Monoclinic CrCo5 from first principles

The starting structure is a calculated one from the Alexandria database (agm003196795).

Method
The DFT code relaxed the cell in PBEsol, with the DFT code's soft PAW datasets, plane waves to 420 eV, Gaussian smearing of 0.1 eV. A copy was also relaxed with the machine-learned potential MACE-MPA-0.

Computing times, on virtual CPUs of a shared AMD EPYC server
Method | k-points | One run
PBEsol | 16×16×7 | 87 s on 12 CPUs
r2SCAN | 16×16×7 | 2.2 min on 8 CPUs
MACE-MPA-0 | n/a | under 1 s on 1 CPU
One run is the wall time to compute the 6-atom cell from scratch, at fixed geometry with those k-points, plus any analysis of its bands, orbitals and charges, which differs between methods.

Bulk CrCo5 was computed with parallel spins. At its relaxed geometry under PBEsol, the lower of two antiparallel starts ends within 15 meV per magnetic atom, so the true order is left open.

Structure
The crystal is monoclinic (Cm). Its primitive cell in JSON:
{"lattice_angstrom": [[0.0, -2.4614, 0.0], [-4.478, 1.2307, 0.0], [1.4294, 0.0, -5.5988]], "species": ["Cr", "Co", "Co", "Co", "Co", "Co"], "fractional": [[0.9995, 0.999, 0.9996], [0.0534, 0.1069, 0.6112], [0.3323, 0.6646, 0.6668], [0.3883, 0.7765, 0.277], [0.6667, 0.3333, 0.3343], [0.722, 0.4441, 0.9433]]}

Properties
Property | Method and value
Formation energy (eV/atom) | MACE-MPA-0 gives 0.054
Volume per atom (Å³) | MACE-MPA-0 gives 10.77
Bulk modulus (GPa) | MACE-MPA-0 gives 209

The hybrid HSE06 in a DFT program has no result, as its electronic state failed the program's own checks.

Stability
At 0 K, r2SCAN in a DFT program finds no imaginary vibration at the zone centre. In PBEsol it is unstable against its elements.